Relaxed structures: SrSeO3

Films of SrSeO3 with (001) faces were cut to different thicknesses. Each has the bulk's composition, and bare surfaces. The in-plane lattice was held at the bulk's, and all atoms relaxed.

SrSeO3 (P21/m), relaxed in HSE06 (VASP):
{"group": "P2_1/m", "cell": {"a": 4.463, "b": 5.52, "c": 6.627, "beta": 107.67}, "sites": [["O", "2e", 0.1708, 0.75, 0.1059], ["O", "4f", 0.3255, 0.0131, 0.6723], ["Se", "2e", 0.4344, 0.25, 0.8423], ["Sr", "2e", 0.155, 0.25, 0.302]]}

The (001) surface of SrSeO3 (P21/m), 6.2 Å film, relaxed in HSE06 (VASP):
10
Lattice="4.4627 0 0 0 5.5202 0 0 0 17.931" pbc="T T F"
Se 2.369 1.38 6.723
O 4.041 1.38 6.695
O 2.088 0.063 7.789
O 2.088 2.697 7.789
Sr 4.379 4.14 7.898
Sr 2.047 1.38 10.033
O 4.337 2.823 10.142
O 4.337 5.457 10.142
O 2.384 4.14 11.236
Se 4.056 4.14 11.208

The (001) surface of SrSeO3 (P21/m), 6.2 Å film, relaxed in PBEsol (Quantum ESPRESSO):
10
Lattice="4.4139 0 0 0 5.4735 0 0 0 17.931" pbc="T T F"
Se 2.343 1.368 6.736
O 4.033 1.368 6.698
O 2.068 0.037 7.817
O 2.068 2.699 7.817
Sr 4.325 4.105 7.915
Sr 2.03 1.368 10.016
O 4.287 2.774 10.114
O 4.287 5.436 10.114
O 2.322 4.105 11.233
Se 4.012 4.105 11.195

The (001) surface of SrSeO3 (P21/m), 6.2 Å film, relaxed in r2SCAN (VASP):
10
Lattice="4.4687 0 0 0 5.4865 0 0 0 17.931" pbc="T T F"
Se 2.391 1.372 6.731
O 4.078 1.372 6.734
O 2.095 0.045 7.799
O 2.095 2.698 7.799
Sr 4.385 4.115 7.892
Sr 2.049 1.372 10.039
O 4.339 2.789 10.132
O 4.339 5.441 10.132
O 2.356 4.115 11.197
Se 4.043 4.115 11.2

The (001) surface of SrSeO3 (P21/m), 12.5 Å film, relaxed in HSE06 (VASP):
20
Lattice="4.4627 0 0 0 5.5202 0 0 0 24.169" pbc="T T F"
O 3.987 1.38 6.65
Se 2.313 1.38 6.713
O 2.048 0.058 7.773
O 2.048 2.702 7.773
Sr 4.335 4.14 7.783
O 4.299 2.839 10.035
O 4.299 5.442 10.035
Sr 2.03 1.38 10.105
Se 4.151 4.14 11.122
O 2.497 4.14 11.441
O 1.428 1.38 12.728
Se 4.237 1.38 13.047
O 4.089 0.079 14.134
O 4.089 2.682 14.134
Sr 1.895 4.14 14.064
Sr 4.053 1.38 16.386
O 1.877 2.818 16.396
O 1.877 5.462 16.396
Se 1.613 4.14 17.456
O 4.401 4.14 17.519

The (001) surface of SrSeO3 (P21/m), 12.5 Å film, relaxed in PBEsol (Quantum ESPRESSO):
20
Lattice="4.4139 0 0 0 5.4735 0 0 0 24.169" pbc="T T F"
O 4.006 1.368 6.704
Se 2.313 1.368 6.774
O 2.053 0.032 7.848
O 2.053 2.704 7.848
Sr 4.307 4.105 7.849
Sr 2.033 1.368 10.131
O 4.277 2.791 10.06
O 4.277 5.419 10.06
Se 4.126 4.105 11.162
O 2.448 4.105 11.463
O 1.435 1.368 12.706
Se 4.171 1.368 13.007
Sr 1.849 4.105 14.038
O 4.019 0.055 14.109
O 4.019 2.682 14.109
Sr 3.99 1.368 16.32
O 1.83 2.769 16.321
O 1.83 5.441 16.321
Se 1.57 4.105 17.395
O 4.291 4.105 17.465

The (001) surface of SrSeO3 (P21/m), 12.5 Å film, relaxed in r2SCAN (VASP):
20
Lattice="4.4687 0 0 0 5.4865 0 0 0 24.169" pbc="T T F"
Se 2.373 1.372 6.75
O 4.064 1.372 6.72
O 2.093 0.041 7.812
O 2.093 2.703 7.812
Sr 4.381 4.115 7.803
O 4.343 2.804 10.046
O 4.343 5.426 10.046
Sr 2.069 1.372 10.133
Se 4.18 4.115 11.138
O 2.504 4.115 11.426
O 1.426 1.372 12.743
Se 4.219 1.372 13.031
Sr 1.862 4.115 14.036
O 4.056 0.061 14.123
O 4.056 2.682 14.123
Sr 4.019 1.372 16.366
O 1.838 2.784 16.357
O 1.838 5.446 16.357
Se 1.557 4.115 17.419
O 4.336 4.115 17.449

The (001) surface of SrSeO3 (P21/m), 18.7 Å film, relaxed in HSE06 (VASP):
30
Lattice="4.4627 0 0 0 5.5202 0 0 0 30.4069" pbc="T T F"
O 3.997 1.38 6.624
Se 2.322 1.38 6.687
O 2.056 0.058 7.747
O 2.056 2.702 7.747
Sr 4.342 4.14 7.751
O 4.304 2.838 10.001
O 4.304 5.442 10.001
Sr 2.028 1.38 10.08
Se 4.148 4.14 11.083
O 2.489 4.14 11.384
O 1.394 1.38 12.704
Se 4.201 1.38 13.034
Sr 1.856 4.14 13.962
O 4.055 0.073 14.111
O 4.055 2.687 14.111
O 1.833 2.833 16.296
O 1.833 5.447 16.296
Sr 4.032 1.38 16.445
Se 1.687 4.14 17.373
O 0.031 4.14 17.703
O 3.399 1.38 19.023
Se 1.741 1.38 19.324
Sr 3.86 4.14 20.327
O 1.584 0.078 20.406
O 1.584 2.682 20.406
Sr 1.546 1.38 22.656
O 3.832 2.818 22.66
O 3.832 5.462 22.66
Se 3.566 4.14 23.72
O 1.892 4.14 23.783

The (001) surface of SrSeO3 (P21/m), 18.7 Å film, relaxed in PBEsol (Quantum ESPRESSO):
30
Lattice="4.4139 0 0 0 5.4735 0 0 0 30.4069" pbc="T T F"
O 3.957 1.368 6.697
Se 2.263 1.368 6.77
O 2.005 0.032 7.844
O 2.005 2.705 7.844
Sr 4.26 4.105 7.839
Sr 1.993 1.368 10.133
O 4.239 2.79 10.053
O 4.239 5.42 10.053
Se 4.086 4.105 11.151
O 2.405 4.105 11.443
O 1.406 1.368 12.716
Se 4.14 1.368 13.038
Sr 1.82 4.105 13.986
O 3.998 0.048 14.13
O 3.998 2.688 14.13
O 1.825 2.785 16.276
O 1.825 5.425 16.276
Sr 4.004 1.368 16.421
Se 1.683 4.105 17.369
O 0.004 4.105 17.69
O 3.419 1.368 18.964
Se 1.737 1.368 19.256
Sr 3.831 4.105 20.274
O 1.585 0.054 20.354
O 1.585 2.683 20.354
Sr 1.564 1.368 22.568
O 3.819 2.769 22.563
O 3.819 5.441 22.563
Se 3.56 4.105 23.637
O 1.867 4.105 23.71

The (001) surface of SrSeO3 (P21/m), 18.7 Å film, relaxed in r2SCAN (VASP):
30
Lattice="4.4687 0 0 0 5.4865 0 0 0 30.4069" pbc="T T F"
Se 2.379 1.372 6.721
O 4.07 1.372 6.684
O 2.102 0.041 7.784
O 2.102 2.702 7.784
Sr 4.389 4.115 7.771
O 4.352 2.804 10.015
O 4.352 5.426 10.015
Sr 2.074 1.372 10.112
Se 4.187 4.115 11.104
O 2.509 4.115 11.383
O 1.419 1.372 12.729
Se 4.212 1.372 13.041
Sr 1.857 4.115 13.958
O 4.058 0.056 14.124
O 4.058 2.687 14.124
O 1.838 2.799 16.283
O 1.838 5.43 16.283
Sr 4.039 1.372 16.449
Se 1.684 4.115 17.366
O 0.008 4.115 17.678
O 3.387 1.372 19.023
Se 1.709 1.372 19.303
Sr 3.822 4.115 20.295
O 1.544 0.06 20.392
O 1.544 2.683 20.392
Sr 1.507 1.372 22.636
O 3.794 2.784 22.623
O 3.794 5.445 22.623
O 1.826 4.115 23.722
Se 3.517 4.115 23.686
